Relaxed structures: CsH

Films of CsH with (10-10) faces were cut to different thicknesses. Each has the bulk's composition, and bare surfaces. The in-plane lattice was held at the bulk's, and all atoms relaxed.

CsH (P63/mmc), relaxed in HSE06 (our DFT code):
{"group": "P6_3/mmc", "cell": {"a": 4.407, "c": 7.617}, "sites": [["Cs", "2c", "1/3", "2/3", 0.25], ["H", "2a", 0, 0, 0]]}

CsH (P63/mmc), relaxed in LDA (GPAW):
{"group": "P6_3/mmc", "cell": {"a": 4.178, "c": 7.205}, "sites": [["Cs", "2c", "1/3", "2/3", 0.25], ["H", "2a", 0, 0, 0]]}

The (10-10) surface of CsH (P63/mmc), 7.4 Å film, relaxed in HSE06 (our DFT code):
8
Lattice="4.4081 0 0 0 7.6107 0 0 0 19.2066" pbc="T T F"
Cs 0 1.903 6.728
H 2.204 0.159 7.787
H 2.204 3.646 7.787
Cs 0 5.708 8.705
Cs 2.204 1.903 10.502
H 0 3.964 11.42
H 0 7.452 11.42
Cs 2.204 5.708 12.478

The (10-10) surface of CsH (P63/mmc), 7.4 Å film, relaxed in PBEsol (our DFT code):
8
Lattice="4.3001 0 0 0 7.3978 0 0 0 19.2066" pbc="T T F"
Cs 0 1.849 6.741
H 2.15 0.164 7.831
H 2.15 3.535 7.831
Cs 0 5.548 8.751
Cs 2.15 1.849 10.456
H 0 3.863 11.375
H 0 7.234 11.375
Cs 2.15 5.548 12.466

The (10-10) surface of CsH (P63/mmc), 7.4 Å film, relaxed in r2SCAN (our DFT code):
8
Lattice="4.3755 0 0 0 7.6071 0 0 0 19.2066" pbc="T T F"
Cs 0 1.902 6.727
H 2.188 0.152 7.793
H 2.188 3.652 7.793
Cs 0 5.705 8.725
Cs 2.188 1.902 10.482
H 0 3.955 11.414
H 0 7.455 11.414
Cs 2.188 5.705 12.479

The (10-10) surface of CsH (P63/mmc), 7.4 Å film, relaxed in LDA (GPAW):
8
Lattice="4.1771 0 0 0 7.2069 0 0 0 19.2066" pbc="T T F"
Cs 0 1.802 6.743
H 2.089 0.153 7.857
H 2.089 3.45 7.857
Cs 0 5.405 8.793
Cs 2.089 1.802 10.414
H 0 3.757 11.35
H 0 7.053 11.35
Cs 2.089 5.405 12.463

The (10-10) surface of CsH (P63/mmc), 11.2 Å film, relaxed in HSE06 (our DFT code):
12
Lattice="4.4081 0 0 0 7.6107 0 0 0 22.9306" pbc="T T F"
Cs 0 1.903 6.637
H 2.204 0.145 7.713
H 2.204 3.66 7.713
Cs 0 5.708 8.756
Cs 2.204 1.903 10.343
H 0 0 11.465
H 0 3.805 11.465
Cs 2.204 5.708 12.587
Cs 0 1.903 14.174
H 2.204 3.95 15.217
H 2.204 7.466 15.217
Cs 0 5.708 16.293

The (10-10) surface of CsH (P63/mmc), 11.2 Å film, relaxed in PBEsol (our DFT code):
12
Lattice="4.3001 0 0 0 7.3978 0 0 0 22.9306" pbc="T T F"
Cs 0 1.849 6.708
H 2.15 0.143 7.806
H 2.15 3.556 7.806
Cs 0 5.548 8.85
Cs 2.15 1.849 10.357
H 0 0 11.465
H 0 3.699 11.465
Cs 2.15 5.548 12.574
Cs 0 1.849 14.08
H 2.15 3.842 15.124
H 2.15 7.255 15.124
Cs 0 5.548 16.222

The (10-10) surface of CsH (P63/mmc), 11.2 Å film, relaxed in r2SCAN (our DFT code):
12
Lattice="4.3755 0 0 0 7.6071 0 0 0 22.9306" pbc="T T F"
Cs 0 1.902 6.661
H 2.188 0.137 7.741
H 2.188 3.666 7.741
Cs 0 5.705 8.798
Cs 2.188 1.902 10.349
H 0 0 11.465
H 0 3.804 11.465
Cs 2.188 5.705 12.581
Cs 0 1.902 14.133
H 2.188 3.941 15.189
H 2.188 7.47 15.189
Cs 0 5.705 16.27

The (10-10) surface of CsH (P63/mmc), 11.2 Å film, relaxed in LDA (GPAW):
12
Lattice="4.1771 0 0 0 7.2069 0 0 0 22.9306" pbc="T T F"
Cs 0 1.802 6.763
H 2.089 0.13 7.878
H 2.089 3.474 7.878
Cs 0 5.405 8.933
Cs 2.089 1.802 10.364
H 0 0 11.465
H 0 3.603 11.465
Cs 2.089 5.405 12.566
Cs 0 1.802 13.997
H 2.089 3.733 15.053
H 2.089 7.077 15.053
Cs 0 5.405 16.168

The (10-10) surface of CsH (P63/mmc), 14.9 Å film, relaxed in HSE06 (our DFT code):
16
Lattice="4.4081 0 0 0 7.6107 0 0 0 26.6545" pbc="T T F"
Cs 0 1.903 6.585
H 2.204 0.152 7.671
H 2.204 3.654 7.671
Cs 0 5.708 8.73
Cs 2.204 1.903 10.282
H 0 3.822 11.419
H 0 7.594 11.419
Cs 2.204 5.708 12.644
Cs 0 1.903 14.011
H 2.204 0.017 15.236
H 2.204 3.788 15.236
Cs 0 5.708 16.373
Cs 2.204 1.903 17.925
H 0 3.957 18.983
H 0 7.459 18.983
Cs 2.204 5.708 20.07

The (10-10) surface of CsH (P63/mmc), 14.9 Å film, relaxed in PBEsol (our DFT code):
16
Lattice="4.3001 0 0 0 7.3978 0 0 0 26.6545" pbc="T T F"
Cs 0 1.849 6.701
H 2.15 0.15 7.808
H 2.15 3.549 7.808
Cs 0 5.548 8.862
Cs 2.15 1.849 10.347
H 0 3.721 11.464
H 0 7.375 11.464
Cs 2.15 5.548 12.676
Cs 0 1.849 13.978
H 2.15 0.022 15.191
H 2.15 3.676 15.191
Cs 0 5.548 16.307
Cs 2.15 1.849 17.792
H 0 3.848 18.847
H 0 7.248 18.847
Cs 2.15 5.548 19.953

The (10-10) surface of CsH (P63/mmc), 14.9 Å film, relaxed in r2SCAN (our DFT code):
16
Lattice="4.3755 0 0 0 7.6071 0 0 0 26.6545" pbc="T T F"
Cs 0 1.902 6.617
H 2.188 0.143 7.708
H 2.188 3.66 7.708
Cs 0 5.705 8.78
Cs 2.188 1.902 10.303
H 0 3.822 11.434
H 0 7.589 11.434
Cs 2.188 5.705 12.657
Cs 0 1.902 13.998
H 2.188 0.018 15.22
H 2.188 3.786 15.22
Cs 0 5.705 16.352
Cs 2.188 1.902 17.875
H 0 3.947 18.946
H 0 7.464 18.946
Cs 2.188 5.705 20.037

The (10-10) surface of CsH (P63/mmc), 14.9 Å film, relaxed in LDA (GPAW):
16
Lattice="4.1771 0 0 0 7.2069 0 0 0 26.6545" pbc="T T F"
Cs 0 1.802 6.797
H 2.089 0.137 7.92
H 2.089 3.467 7.92
Cs 0 5.405 8.98
Cs 2.089 1.802 10.401
H 0 3.629 11.505
H 0 7.181 11.505
Cs 2.089 5.405 12.708
Cs 0 1.802 13.947
H 2.089 0.026 15.15
H 2.089 3.578 15.15
Cs 0 5.405 16.254
Cs 2.089 1.802 17.674
H 0 3.74 18.734
H 0 7.07 18.734
Cs 2.089 5.405 19.858

The (10-10) surface of CsH (P63/mmc), 18.6 Å film, relaxed in HSE06 (our DFT code):
20
Lattice="4.4081 0 0 0 7.6107 0 0 0 30.3785" pbc="T T F"
Cs 0 1.903 6.549
H 2.204 0.153 7.636
H 2.204 3.653 7.636
Cs 0 5.708 8.698
Cs 2.204 1.903 10.24
H 0 3.817 11.383
H 0 7.599 11.383
Cs 2.204 5.708 12.619
Cs 0 1.903 13.951
H 2.204 0 15.189
H 2.204 3.805 15.189
Cs 0 5.708 16.428
Cs 2.204 1.903 17.76
H 0 0.012 18.996
H 0 3.794 18.996
Cs 2.204 5.708 20.139
Cs 0 1.903 21.681
H 2.204 3.958 22.743
H 2.204 7.458 22.743
Cs 0 5.708 23.83

The (10-10) surface of CsH (P63/mmc), 18.6 Å film, relaxed in PBEsol (our DFT code):
20
Lattice="4.3001 0 0 0 7.3978 0 0 0 30.3785" pbc="T T F"
Cs 0 1.849 6.698
H 2.15 0.149 7.806
H 2.15 3.55 7.806
Cs 0 5.548 8.867
Cs 2.15 1.849 10.342
H 0 3.715 11.467
H 0 7.381 11.467
Cs 2.15 5.548 12.686
Cs 0 1.849 13.968
H 2.15 0 15.189
H 2.15 3.699 15.189
Cs 0 5.548 16.411
Cs 2.15 1.849 17.692
H 0 0.016 18.912
H 0 3.682 18.912
Cs 2.15 5.548 20.036
Cs 0 1.849 21.512
H 2.15 3.848 22.572
H 2.15 7.249 22.572
Cs 0 5.548 23.68

The (10-10) surface of CsH (P63/mmc), 18.6 Å film, relaxed in r2SCAN (our DFT code):
20
Lattice="4.3755 0 0 0 7.6071 0 0 0 30.3785" pbc="T T F"
Cs 0 1.902 6.58
H 2.188 0.143 7.673
H 2.188 3.661 7.673
Cs 0 5.705 8.751
Cs 2.188 1.902 10.264
H 0 3.816 11.404
H 0 7.594 11.404
Cs 2.188 5.705 12.638
Cs 0 1.902 13.952
H 2.188 0 15.189
H 2.188 3.804 15.189
Cs 0 5.705 16.426
Cs 2.188 1.902 17.741
H 0 0.013 18.975
H 0 3.791 18.975
Cs 2.188 5.705 20.115
Cs 0 1.902 21.627
H 2.188 3.946 22.706
H 2.188 7.464 22.706
Cs 0 5.705 23.799

The (10-10) surface of CsH (P63/mmc), 18.6 Å film, relaxed in LDA (GPAW):
20
Lattice="4.1771 0 0 0 7.2069 0 0 0 30.3785" pbc="T T F"
Cs 0 1.802 6.835
H 2.089 0.135 7.959
H 2.089 3.468 7.959
Cs 0 5.405 9.024
Cs 2.089 1.802 10.436
H 0 3.623 11.547
H 0 7.187 11.547
Cs 2.089 5.405 12.752
Cs 0 1.802 13.983
H 2.089 0 15.189
H 2.089 3.603 15.189
Cs 0 5.405 16.395
Cs 2.089 1.802 17.626
H 0 0.019 18.831
H 0 3.584 18.831
Cs 2.089 5.405 19.942
Cs 0 1.802 21.354
H 2.089 3.739 22.42
H 2.089 7.072 22.42
Cs 0 5.405 23.543
